Relaxed structures: HgAl2Te4

In HgAl2Te4, one Al atom in 10 (site 2 of 2) was replaced by Cd or In. All runs used one cell of 35 atoms, in which the atoms and the lattice relaxed.

HgAl2Te4 (I-4), relaxed in r2SCAN (VASP):
{"group": "I-4", "cell": {"a": 6.23, "c": 11.895}, "sites": [["Al", "2b", 0, 0, 0.5], ["Al", "2c", 0, 0.5, 0.25], ["Hg", "2a", 0, 0, 0], ["Te", "8g", 0.2269, 0.2424, 0.6373]]}

HgAl2Te4 (I-4), relaxed in PBEsol (Quantum ESPRESSO):
{"group": "I-4", "cell": {"a": 6.123, "c": 11.782}, "sites": [["Al", "2b", 0, 0, 0.5], ["Al", "2c", 0, 0.5, 0.25], ["Hg", "2a", 0, 0, 0], ["Te", "8g", 0.22, 0.2518, 0.6405]]}

HgAl2Te4 (I-4), relaxed in vdW-DF3-opt1 (Quantum ESPRESSO):
{"group": "I-4", "cell": {"a": 6.147, "c": 11.829}, "sites": [["Al", "2b", 0, 0, 0.5], ["Al", "2c", 0, 0.5, 0.25], ["Hg", "2a", 0, 0, 0], ["Te", "8g", 0.2193, 0.2511, 0.6407]]}

HgAl2Te4 (I-4), relaxed in HSE06 (VASP):
{"group": "I-4", "cell": {"a": 6.208, "c": 11.866}, "sites": [["Al", "2b", 0, 0, 0.5], ["Al", "2c", 0, 0.5, 0.25], ["Hg", "2a", 0, 0, 0], ["Te", "8g", 0.2268, 0.2432, 0.6375]]}

HgAl2Te4 (I-4), relaxed in CAM-B3LYP (VASP):
{"group": "I-4", "cell": {"a": 6.203, "c": 11.949}, "sites": [["Al", "2b", 0, 0, 0.5], ["Al", "2c", 0, 0.5, 0.25], ["Hg", "2a", 0, 0, 0], ["Te", "8g", 0.2298, 0.24, 0.6355]]}

Cd substituting for Al (site 2 of 2) in HgAl2Te4 (I-4), 1 in 10, relaxed in r2SCAN (VASP):
{"group": "I-4", "cell": {"a": 13.858, "c": 12.025}, "sites": [["Al", "2c", 0, 0.5, 0.25], ["Al", "8g", 0.1018, 0.3023, 0.9992], ["Al", "8g", 0.1035, 0.7992, 0.7551], ["Cd", "2b", 0, 0, 0.5], ["Hg", "2d", 0, 0.5, 0.75], ["Hg", "8g", 0.0979, 0.8006, 0.247], ["Te", "8g", 0.0389, 0.1496, 0.8894], ["Te", "8g", 0.0469, 0.6625, 0.6158], ["Te", "8g", 0.0519, 0.6376, 0.1103], ["Te", "8g", 0.0652, 0.162, 0.3783], ["Te", "8g", 0.2433, 0.7436, 0.8907]]}

Cd substituting for Al (site 2 of 2) in HgAl2Te4 (I-4), 1 in 10, relaxed in PBEsol (Quantum ESPRESSO):
{"group": "I-4", "cell": {"a": 13.612, "c": 11.883}, "sites": [["Al", "2c", 0, 0.5, 0.25], ["Al", "8g", 0.1015, 0.302, 0.9995], ["Al", "8g", 0.1036, 0.7996, 0.754], ["Cd", "2b", 0, 0, 0.5], ["Hg", "2d", 0, 0.5, 0.75], ["Hg", "8g", 0.0985, 0.8002, 0.2474], ["Te", "8g", 0.0378, 0.1442, 0.892], ["Te", "8g", 0.0418, 0.6635, 0.612], ["Te", "8g", 0.0577, 0.6368, 0.1072], ["Te", "8g", 0.0656, 0.1673, 0.383], ["Te", "8g", 0.2386, 0.2583, 0.6062]]}

Cd substituting for Al (site 2 of 2) in HgAl2Te4 (I-4), 1 in 10, relaxed in vdW-DF3-opt1 (Quantum ESPRESSO):
{"group": "I-4", "cell": {"a": 13.677, "c": 11.931}, "sites": [["Al", "2c", 0, 0.5, 0.25], ["Al", "8g", 0.1017, 0.3019, 0.9994], ["Al", "8g", 0.1035, 0.7996, 0.754], ["Cd", "2b", 0, 0, 0.5], ["Hg", "2d", 0, 0.5, 0.75], ["Hg", "8g", 0.0985, 0.8004, 0.2475], ["Te", "8g", 0.0374, 0.1444, 0.8921], ["Te", "8g", 0.0421, 0.6639, 0.6119], ["Te", "8g", 0.057, 0.6366, 0.1072], ["Te", "8g", 0.0661, 0.1672, 0.383], ["Te", "8g", 0.2389, 0.2587, 0.6062]]}

In substituting for Al (site 2 of 2) in HgAl2Te4 (I-4), 1 in 10, relaxed in r2SCAN (VASP):
{"group": "I-4", "cell": {"a": 13.923, "c": 11.997}, "sites": [["Al", "2c", 0, 0.5, 0.25], ["Al", "8g", 0.1012, 0.3016, 0.9996], ["Al", "8g", 0.1019, 0.7985, 0.7544], ["Hg", "2d", 0, 0.5, 0.75], ["Hg", "8g", 0.1007, 0.7993, 0.2455], ["In", "2b", 0, 0, 0.5], ["Te", "8g", 0.0391, 0.1496, 0.889], ["Te", "8g", 0.0481, 0.6619, 0.6152], ["Te", "8g", 0.051, 0.6376, 0.1108], ["Te", "8g", 0.0637, 0.1606, 0.3787], ["Te", "8g", 0.2418, 0.746, 0.8893]]}

In substituting for Al (site 2 of 2) in HgAl2Te4 (I-4), 1 in 10, relaxed in PBEsol (Quantum ESPRESSO):
{"group": "I-4", "cell": {"a": 13.684, "c": 11.874}, "sites": [["Al", "2c", 0, 0.5, 0.25], ["Al", "8g", 0.1011, 0.3015, 0.9996], ["Al", "8g", 0.102, 0.7986, 0.754], ["Hg", "2d", 0, 0.5, 0.75], ["Hg", "8g", 0.1006, 0.7992, 0.2461], ["In", "2b", 0, 0, 0.5], ["Te", "8g", 0.0382, 0.1445, 0.8918], ["Te", "8g", 0.0431, 0.6629, 0.6119], ["Te", "8g", 0.0562, 0.6367, 0.1077], ["Te", "8g", 0.0646, 0.1658, 0.3825], ["Te", "8g", 0.2409, 0.7412, 0.8924]]}

In substituting for Al (site 2 of 2) in HgAl2Te4 (I-4), 1 in 10, relaxed in vdW-DF3-opt1 (Quantum ESPRESSO):
{"group": "I-4", "cell": {"a": 13.742, "c": 11.919}, "sites": [["Al", "2c", 0, 0.5, 0.25], ["Al", "8g", 0.1012, 0.3014, 0.9996], ["Al", "8g", 0.1019, 0.7986, 0.754], ["Hg", "2d", 0, 0.5, 0.75], ["Hg", "8g", 0.1007, 0.7993, 0.2461], ["In", "2b", 0, 0, 0.5], ["Te", "8g", 0.0378, 0.1446, 0.8919], ["Te", "8g", 0.0433, 0.6633, 0.6117], ["Te", "8g", 0.0558, 0.6365, 0.1077], ["Te", "8g", 0.065, 0.1658, 0.3825], ["Te", "8g", 0.2404, 0.7412, 0.8925]]}

In substituting for Al (site 2 of 2) in HgAl2Te4 (I-4), 1 in 10, relaxed in HSE06 (VASP):
{"group": "I-4", "cell": {"a": 13.878, "c": 11.967}, "sites": [["Al", "2c", 0, 0.5, 0.25], ["Al", "8g", 0.1011, 0.3015, 0.9996], ["Al", "8g", 0.1018, 0.7985, 0.7543], ["Hg", "2d", 0, 0.5, 0.75], ["Hg", "8g", 0.1007, 0.7991, 0.2459], ["In", "2b", 0, 0, 0.5], ["Te", "8g", 0.0393, 0.1494, 0.8887], ["Te", "8g", 0.048, 0.6618, 0.615], ["Te", "8g", 0.0513, 0.6377, 0.1108], ["Te", "8g", 0.0636, 0.1607, 0.379], ["Te", "8g", 0.2418, 0.7459, 0.8894]]}

In substituting for Al (site 2 of 2) in HgAl2Te4 (I-4), 1 in 10, relaxed in CAM-B3LYP (VASP):
{"group": "I-4", "cell": {"a": 13.874, "c": 12.037}, "sites": [["Al", "2c", 0, 0.5, 0.25], ["Al", "8g", 0.101, 0.3013, 0.9997], ["Al", "8g", 0.1016, 0.7985, 0.7539], ["Hg", "2d", 0, 0.5, 0.75], ["Hg", "8g", 0.1006, 0.7992, 0.2464], ["In", "2b", 0, 0, 0.5], ["Te", "8g", 0.0399, 0.1511, 0.8867], ["Te", "8g", 0.0493, 0.6385, 0.113], ["Te", "8g", 0.0499, 0.661, 0.6165], ["Te", "8g", 0.063, 0.1584, 0.3777], ["Te", "8g", 0.2421, 0.7479, 0.8874]]}
